Relaxed structures: LaFeO3

Hydrostatic pressure was applied to LaFeO3. The atoms and the lattice relaxed at each pressure.

LaFeO3 (R-3c), at 2 GPa, spin-polarized, relaxed in PBEsol (VASP):
{"group": "R-3c", "cell": {"a": 5.532, "c": 13.21}, "sites": [["Fe", "6b", 0, 0, 0], ["La", "6a", 0, 0, 0.25], ["O", "18e", 0, 0.4292, 0.75]]}

LaFeO3 (R-3c), at 4 GPa, spin-polarized, relaxed in PBEsol (VASP):
{"group": "R-3c", "cell": {"a": 5.514, "c": 13.154}, "sites": [["Fe", "6b", 0, 0, 0], ["La", "6a", 0, 0, 0.25], ["O", "18e", 0, 0.4298, 0.75]]}

LaFeO3 (R-3c), at 6 GPa, spin-polarized, relaxed in PBEsol (VASP):
{"group": "R-3c", "cell": {"a": 5.497, "c": 13.102}, "sites": [["Fe", "6b", 0, 0, 0], ["La", "6a", 0, 0, 0.25], ["O", "18e", 0, 0.4303, 0.75]]}
